Magnetic moments of La3Co2Ni11Si2 (Cmmm)

The starting structure is that of La3Ni13B2 (Cmmm), with the Ni on one of its sites replaced by Co, and B replaced by Si.

VASP relaxed the atoms and the lattice in PBE, with PBE PAW potentials (Si, Co, Ni_pv, La), a 520 eV cutoff, Gaussian smearing of 0.1 eV and 6×6×2 k-points along the computed cell's own vectors. The spins are collinear and spin–orbit coupling is left out, so no moment has an orbital part. An atom's moment is the part within a sphere round it, so the atoms' moments needn't add up to the cell's.

Computing times, on virtual CPUs of a shared Intel Xeon server
Method | k-points | Work | Runs | Total CPU time
PBE (VASP) | 6×6×2 | 1 cell of 18 atoms, relaxed | 4 | 8.7 h
A total includes any relaxation, mostly from another method's geometry, and further runs for band edges, spin states, other properties or references, whose cells and meshes can differ.

The PBE formation energy is against the pure elements, each relaxed by the same method, and has no fitted corrections. In a test on known compounds, such values lay typically 0.05 eV per atom from measured enthalpies, and over 0.18 in one case of ten. It doesn't show whether the crystal is stable against other compounds.

The crystal is orthorhombic (Cmmm). Its 18-atom cell in POSCAR format:
La3Co2Ni11Si2
1.0
2.5727 -4.4308 0
2.5727 4.4308 0
0 0 11.4012
Si Co Ni La
2 2 11 3
Direct
0.1614 0.8386 0
0.8386 0.1614 0
0 0 0.8429
0 0 0.1571
0 0 0.5
0 0.5 0.5
0.5 0 0.5
0.1648 0.8352 0.6711
0.8352 0.1648 0.6711
0.8352 0.1648 0.3289
0.1648 0.8352 0.3289
0 0.5 0.8444
0.5 0 0.8444
0 0.5 0.1556
0.5 0 0.1556
0.5 0.5 0
0.5 0.5 0.6676
0.5 0.5 0.3324

Spin moments in μB, in the same order of atoms:
PBE: 0.00 0.00 0.14 0.14 0.32 0.30 0.30 0.20 0.20 0.20 0.20 0.05 0.05 0.05 0.05 −0.02 −0.03 −0.03

Property | Method and value
Net spin moment of the 18-atom cell | PBE gives 1.89 μB
Formation energy | PBE gives −0.368 eV/atom
Volume | PBE gives 14.44 Å³ per atom

In PBE the state given has parallel spins, and no gap or one of under 0.1 eV. Its spins started with sizes of 2.5 μB on Co and 1.5 μB on Ni. The crystal was first relaxed from a start with parallel spins, and two other patterns of signs were then tried at that geometry. Both ended with much the same moments as the first. An order that wasn't tried may lie lower. The relaxation kept the symmetry of the atoms and their starting spins. Any distortions of under 0.02 Å were then averaged out.